Relaxed structures: In3GaAs2Sb2

In In3GaAs2Sb2, one In atom in 12 (site 2 of 2) was replaced by Al or Cd. All runs used one cell of 32 atoms, in which the atoms and the lattice relaxed.

In3GaAs2Sb2 (Amm2), relaxed in MS0 (VASP):
{"group": "Amm2", "cell": {"a": 4.389, "b": 8.841, "c": 12.456}, "sites": [["As", "2b", 0.5, 0, 0.5082], ["As", "2b", 0.5, 0, 0.9993], ["Ga", "2a", 0, 0, 0.6172], ["In", "2a", 0, 0, 0.1181], ["In", "4e", 0.5, 0.2487, 0.3837], ["Sb", "4d", 0, 0.241, 0.7449]]}

Al substituting for In (site 2 of 2) in In3GaAs2Sb2 (Amm2), 1 in 12, relaxed in r2SCAN (VASP):
{"group": "Imm2", "cell": {"a": 8.801, "b": 17.467, "c": 12.424}, "sites": [["Al", "2a", 0, 0, 0.1148], ["As", "4d", 0, 0.1192, 0.0069], ["As", "4d", 0, 0.1248, 0.5084], ["As", "4d", 0, 0.375, 0.5097], ["As", "4d", 0, 0.375, 0.9959], ["Ga", "2a", 0, 0, 0.6176], ["Ga", "2b", 0, 0.5, 0.6186], ["Ga", "4d", 0, 0.2497, 0.6178], ["In", "2b", 0, 0.5, 0.1157], ["In", "4d", 0, 0.2501, 0.1174], ["In", "8e", 0.2466, 0.1239, 0.3812], ["In", "8e", 0.2493, 0.1237, 0.8868], ["Sb", "4c", 0.2416, 0, 0.7447], ["Sb", "4c", 0.2481, 0, 0.2381], ["Sb", "8e", 0.2405, 0.2486, 0.746]]}

Al substituting for In (site 2 of 2) in In3GaAs2Sb2 (Amm2), 1 in 12, relaxed in PBEsol (VASP):
{"group": "Imm2", "cell": {"a": 8.776, "b": 17.406, "c": 12.37}, "sites": [["Al", "2a", 0, 0, 0.115], ["As", "4d", 0, 0.1197, 0.0066], ["As", "4d", 0, 0.1248, 0.5083], ["As", "4d", 0, 0.375, 0.5097], ["As", "4d", 0, 0.375, 0.9959], ["Ga", "2a", 0, 0, 0.6174], ["Ga", "2b", 0, 0.5, 0.6185], ["Ga", "4d", 0, 0.2496, 0.6175], ["In", "2b", 0, 0.5, 0.1159], ["In", "4d", 0, 0.2503, 0.1177], ["In", "8e", 0.2465, 0.1239, 0.3812], ["In", "8e", 0.2494, 0.1237, 0.8868], ["Sb", "4c", 0.2415, 0, 0.7447], ["Sb", "4c", 0.2485, 0, 0.2382], ["Sb", "8e", 0.2404, 0.2486, 0.746]]}

Cd substituting for In (site 2 of 2) in In3GaAs2Sb2 (Amm2), 1 in 12, relaxed in r2SCAN (VASP):
{"group": "Imm2", "cell": {"a": 8.815, "b": 17.504, "c": 12.53}, "sites": [["As", "4d", 0, 0.1251, 0.5091], ["As", "4d", 0, 0.1252, 0.9983], ["As", "4d", 0, 0.3752, 0.9998], ["As", "4d", 0, 0.3753, 0.5092], ["Cd", "2a", 0, 0, 0.1134], ["Ga", "2a", 0, 0, 0.6178], ["Ga", "2b", 0, 0.5, 0.6213], ["Ga", "4d", 0, 0.2504, 0.6179], ["In", "2b", 0, 0.5, 0.118], ["In", "4d", 0, 0.249, 0.1151], ["In", "8e", 0.2492, 0.1235, 0.384], ["In", "8e", 0.2497, 0.3739, 0.3847], ["Sb", "4c", 0.2411, 0, 0.7459], ["Sb", "4c", 0.2461, 0.5, 0.7435], ["Sb", "8e", 0.2424, 0.2508, 0.7442]]}

Cd substituting for In (site 2 of 2) in In3GaAs2Sb2 (Amm2), 1 in 12, relaxed in PBEsol (VASP):
{"group": "Imm2", "cell": {"a": 8.781, "b": 17.413, "c": 12.475}, "sites": [["As", "4d", 0, 0.1246, 0.9986], ["As", "4d", 0, 0.1251, 0.509], ["As", "4d", 0, 0.3752, 0.9998], ["As", "4d", 0, 0.3755, 0.5092], ["Cd", "2a", 0, 0, 0.1139], ["Ga", "2a", 0, 0, 0.6175], ["Ga", "2b", 0, 0.5, 0.6214], ["Ga", "4d", 0, 0.2504, 0.6176], ["In", "2b", 0, 0.5, 0.1185], ["In", "4d", 0, 0.2489, 0.1153], ["In", "8e", 0.2491, 0.1234, 0.3841], ["In", "8e", 0.2495, 0.3738, 0.3847], ["Sb", "4c", 0.2409, 0, 0.746], ["Sb", "4c", 0.2468, 0.5, 0.7429], ["Sb", "8e", 0.2423, 0.2509, 0.7442]]}
